Relaxed structures: TaV2

In TaV2, one Ta atom in 8 was replaced by Cd or In. All runs used one cell of 24 atoms, in which the atoms and the lattice relaxed.

TaV2 (Fd-3m), relaxed in BEEF-vdW (VASP):
{"group": "Fd-3m", "origin": 2, "cell": {"a": 7.136}, "sites": [["Ta", "8a", 0.125, 0.125, 0.125], ["V", "16d", 0, 0, 0.5]]}

TaV2 (Fd-3m), relaxed in HSEsol (our DFT code):
{"group": "Fd-3m", "origin": 2, "cell": {"a": 7.022}, "sites": [["Ta", "8a", 0.125, 0.125, 0.125], ["V", "16d", 0, 0, 0.5]]}

Cd substituting for Ta in TaV2 (Fd-3m), 1 in 8, relaxed in r2SCAN (our DFT code):
{"group": "P-43m", "cell": {"a": 7.123}, "sites": [["Cd", "1a", 0, 0, 0], ["Ta", "3c", 0, 0.5, 0.5], ["Ta", "4e", 0.2546, 0.2546, 0.2546], ["V", "4e", 0.3747, 0.3747, 0.6253], ["V", "12i", 0.128, 0.128, 0.6174]]}

Cd substituting for Ta in TaV2 (Fd-3m), 1 in 8, relaxed in PBEsol (our DFT code):
{"group": "P-43m", "cell": {"a": 7.069}, "sites": [["Cd", "1a", 0, 0, 0], ["Ta", "3c", 0, 0.5, 0.5], ["Ta", "4e", 0.2541, 0.2541, 0.2541], ["V", "4e", 0.3746, 0.3746, 0.6254], ["V", "12i", 0.1273, 0.1273, 0.6192]]}

Cd substituting for Ta in TaV2 (Fd-3m), 1 in 8, relaxed in BEEF-vdW (VASP):
{"group": "P-43m", "cell": {"a": 7.161}, "sites": [["Cd", "1a", 0, 0, 0], ["Ta", "3c", 0, 0.5, 0.5], ["Ta", "4e", 0.2548, 0.2548, 0.2548], ["V", "4e", 0.3748, 0.3748, 0.6252], ["V", "12i", 0.1278, 0.1278, 0.6182]]}

Cd substituting for Ta in TaV2 (Fd-3m), 1 in 8, relaxed in LDA (VASP):
{"group": "P-43m", "cell": {"a": 7.012}, "sites": [["Cd", "1a", 0, 0, 0], ["Ta", "3c", 0, 0.5, 0.5], ["Ta", "4e", 0.2537, 0.2537, 0.2537], ["V", "4e", 0.3746, 0.3746, 0.6254], ["V", "12i", 0.127, 0.127, 0.62]]}

Cd substituting for Ta in TaV2 (Fd-3m), 1 in 8, relaxed in r2SCAN+SOC (our DFT code):
{"group": "P-43m", "cell": {"a": 7.12}, "sites": [["Cd", "1a", 0, 0, 0], ["Ta", "3c", 0, 0.5, 0.5], ["Ta", "4e", 0.2545, 0.2545, 0.2545], ["V", "4e", 0.3746, 0.3746, 0.6254], ["V", "12i", 0.128, 0.128, 0.6175]]}

Cd substituting for Ta in TaV2 (Fd-3m), 1 in 8, relaxed in HSE06 (our DFT code):
{"group": "P-43m", "cell": {"a": 7.107}, "sites": [["Cd", "1a", 0, 0, 0], ["Ta", "3c", 0, 0.5, 0.5], ["Ta", "4e", 0.2548, 0.2548, 0.2548], ["V", "4e", 0.3747, 0.3747, 0.6253], ["V", "12i", 0.1292, 0.1292, 0.6146]]}

In substituting for Ta in TaV2 (Fd-3m), 1 in 8, relaxed in r2SCAN (our DFT code):
{"group": "P-43m", "cell": {"a": 7.126}, "sites": [["In", "1a", 0, 0, 0], ["Ta", "3c", 0, 0.5, 0.5], ["Ta", "4e", 0.2549, 0.2549, 0.2549], ["V", "4e", 0.3745, 0.3745, 0.6255], ["V", "12i", 0.1278, 0.1278, 0.6177]]}

In substituting for Ta in TaV2 (Fd-3m), 1 in 8, relaxed in PBEsol (our DFT code):
{"group": "P-43m", "cell": {"a": 7.072}, "sites": [["In", "1a", 0, 0, 0], ["Ta", "3c", 0, 0.5, 0.5], ["Ta", "4e", 0.2544, 0.2544, 0.2544], ["V", "4e", 0.3745, 0.3745, 0.6255], ["V", "12i", 0.127, 0.127, 0.6195]]}

In substituting for Ta in TaV2 (Fd-3m), 1 in 8, relaxed in BEEF-vdW (VASP):
{"group": "P-43m", "cell": {"a": 7.161}, "sites": [["In", "1a", 0, 0, 0], ["Ta", "3c", 0, 0.5, 0.5], ["Ta", "4e", 0.2549, 0.2549, 0.2549], ["V", "4e", 0.3746, 0.3746, 0.6254], ["V", "12i", 0.1275, 0.1275, 0.6188]]}

In substituting for Ta in TaV2 (Fd-3m), 1 in 8, relaxed in LDA (VASP):
{"group": "P-43m", "cell": {"a": 7.013}, "sites": [["In", "1a", 0, 0, 0], ["Ta", "3c", 0, 0.5, 0.5], ["Ta", "4e", 0.2538, 0.2538, 0.2538], ["V", "4e", 0.3745, 0.3745, 0.6255], ["V", "12i", 0.1267, 0.1267, 0.6204]]}

In substituting for Ta in TaV2 (Fd-3m), 1 in 8, relaxed in r2SCAN+SOC (our DFT code):
{"group": "P-43m", "cell": {"a": 7.123}, "sites": [["In", "1a", 0, 0, 0], ["Ta", "3c", 0, 0.5, 0.5], ["Ta", "4e", 0.2548, 0.2548, 0.2548], ["V", "4e", 0.3745, 0.3745, 0.6255], ["V", "12i", 0.1279, 0.1279, 0.6177]]}

In substituting for Ta in TaV2 (Fd-3m), 1 in 8, relaxed in HSE06 (our DFT code):
{"group": "P-43m", "cell": {"a": 7.11}, "sites": [["In", "1a", 0, 0, 0], ["Ta", "3c", 0, 0.5, 0.5], ["Ta", "4e", 0.2552, 0.2552, 0.2552], ["V", "4e", 0.3747, 0.3747, 0.6253], ["V", "12i", 0.1292, 0.1292, 0.6146]]}

In substituting for Ta in TaV2 (Fd-3m), 1 in 8, relaxed in HSEsol (our DFT code):
{"group": "P-43m", "cell": {"a": 7.053}, "sites": [["In", "1a", 0, 0, 0], ["Ta", "3c", 0, 0.5, 0.5], ["Ta", "4e", 0.2548, 0.2548, 0.2548], ["V", "4e", 0.3746, 0.3746, 0.6254], ["V", "12i", 0.1289, 0.1289, 0.6155]]}
